Computed properties of BaNi3 (P63/mmc)

The starting structure is a calculated one from the Alexandria database (agm005542791).

The DFT code relaxed the cell in r2SCAN, with the DFT code's soft PAW datasets, plane waves to 500 eV, Gaussian smearing of 0.1 eV. That geometry also served for the hybrid HSE06. A copy was also relaxed with PBEsol and the machine-learned potential PET-OMat-S.

Computing times, on virtual CPUs of a shared Intel Xeon server
Method | k-points | One run
r2SCAN | 10×10×4 | 1.7 min on 1 CPU
PBEsol | 10×10×4 | 96 s on 1 CPU
r2SCAN (second run) | 10×10×4 | 72 s on 1 CPU
HSE06 | 10×10×4 | 3.6 min on 12 CPUs
PET-OMat-S | n/a | under 1 s on 1 CPU
One run is the wall time to compute the 8-atom cell from scratch, at fixed geometry with those k-points, plus any analysis of its bands, orbitals and charges, which differs between methods.

The properties listed below are for a state with no moment on Ni. HSE06 tends to make a metal's bands too wide and its moments too large, so a GGA is often nearer to measurement. The density of states is a broadened average over interpolated bands, and can be 20% or more from the value at the Fermi level itself.

data_BaNi3
_symmetry_space_group_name_H-M 'P63/mmc'
_symmetry_Int_Tables_number 194
_cell_length_a 4.084
_cell_length_b 4.084
_cell_length_c 10.635
_cell_angle_alpha 90
_cell_angle_beta 90
_cell_angle_gamma 120
loop_
_atom_site_label
_atom_site_fract_x
_atom_site_fract_y
_atom_site_fract_z
Ni1 0 0 0
Ni2 0.6667 0.3333 0.0199
Ba1 0.3333 0.6667 0.25

Property | Method and value
Formation energy (eV/atom) | r2SCAN gives 0.023, PBEsol gives −0.003, PET-OMat-S gives 0.002
Volume per atom (Å³) | r2SCAN gives 19.20, PBEsol gives 18.68, PET-OMat-S gives 19.66
Bulk modulus (GPa) | PBEsol gives 81, PET-OMat-S gives 67
Density of states at E_F (states/eV per atom) | r2SCAN gives 0.81, HSE06 gives 0.55, PBEsol gives 0.93
Shear modulus (GPa) | PBEsol gives 34, PET-OMat-S gives 29
Highest phonon at Γ (cm⁻¹) | PBEsol gives 273, PET-OMat-S gives 255

It has no band gap in r2SCAN, and the states at the Fermi level are mainly Ni d. It has none in HSE06 either.

At 0 K, PBEsol finds no imaginary vibration at the zone centre. In r2SCAN it is unstable against its elements.